Crystal record: LiCdMnF6 (C2/c)

The starting structure is that of LiCdCoF6 (P-31c), with Co replaced by Mn.

VASP relaxed the atoms and the lattice in PBE+U, with PBE PAW potentials (Li_sv, F, Mn_pv, Cd), a 520 eV cutoff, Gaussian smearing of 0.05 eV, U = 3.9 eV on Mn d and 5×5×2 k-points along the computed cell's own vectors. r2SCAN was run once at that geometry, with no U, from the same starting spins. The spins are collinear and spin–orbit coupling is left out, so no moment has an orbital part. An atom's moment is the part within a sphere round it, so the atoms' moments needn't add up to the cell's. In a test, such moments on V to Ni lay typically 0.2 to 0.4 μB from measured ordered moments. In a test, a search of spin orders like the one below ended with antiparallel spins for three in four known antiferromagnets, and with parallel ones for seven in eight ferromagnets.

Computing times, on virtual CPUs of a shared server
Method | k-points | Work | Runs | Total CPU time
PBE+U (VASP) | 5×5×2 | 1 cell of 18 atoms, relaxed | 22 | 12 h
r2SCAN (VASP) | 5×5×2 | 1 cell of 18 atoms, fixed geometry | 1 | 88 min
A total includes any relaxation, mostly from another method's geometry, and further runs for band edges, spin states, other properties or references, whose cells and meshes can differ.

The PBE+U formation energy is against the pure elements, each relaxed by the same method but with no U on Mn. It includes the fitted corrections of Wang et al. (2021) that the Materials Project uses: −0.462 eV for each F and −1.668 eV for each Mn. In a test on known compounds, such values lay typically 0.05 eV per atom from measured enthalpies, and over 0.18 in one case of ten. It doesn't show whether the crystal is stable against other compounds.

The crystal is monoclinic (C2/c). Its 18-atom cell in extended XYZ format, in Å:
18
Lattice="5.1631 -0.1172 0.0254 -2.683 4.6471 -0.0509 0.0476 -0.0824 9.7551" pbc="T T T"
Li 0.068 3.098 2.405
Li 2.461 1.327 7.308
F 3.447 2.805 3.496
F 3.438 -0.102 3.576
F -0.918 1.62 6.216
F 0.642 4.365 8.328
F 0.865 1.456 8.428
F 1.5 2.879 6.236
F 1.888 0.06 1.384
F 4.187 1.524 1.364
F -1.657 2.901 8.348
F -0.909 4.527 6.136
F 1.03 1.546 3.476
F 1.664 2.97 1.284
Mn 2.615 1.471 2.43
Mn -0.086 2.954 7.282
Cd 2.529 4.436 9.721
Cd 2.505 4.478 4.843

Spin moments in μB, in the same order of atoms:
PBE+U: 0.00 0.00 −0.01 0.04 −0.01 0.00 0.04 0.00 0.00 −0.01 −0.01 0.04 0.00 0.04 3.83 3.83 0.01 0.01
r2SCAN: 0.00 0.00 0.01 0.05 0.01 0.01 0.05 0.01 0.01 0.01 0.01 0.05 0.01 0.05 3.75 3.75 0.01 0.01

Net spin moment of the 18-atom cell: PBE+U gives 8.00 μB, r2SCAN gives 8.00 μB
Formation energy: PBE+U gives −2.790 eV/atom
Volume: PBE+U gives 12.83 Å³ per atom

In PBE+U the state given has parallel spins, and a gap at the computed k-points. Its spins started with sizes of 5 μB on Mn. The crystal was first relaxed from a start with parallel spins, and one other pattern of signs was then tried at that geometry. The first state was taken further. The other had antiparallel spins that cancel, and lay 32 meV per atom of Mn above it. An order that wasn't tried may lie lower. While the symmetry was kept, the lowest of these states had partly filled d levels and no gap. So it was relaxed again with no symmetry, which lets the d orbitals fill otherwise. That lowered it by 48 meV per atom, and gave the structure and values here. The orders weren't compared again. Any distortions of under 0.02 Å were then averaged out. The crystal started in the space group P-31c and ended in C2/c. That change may belong to this one state at 0 K, and need not be seen in a sample.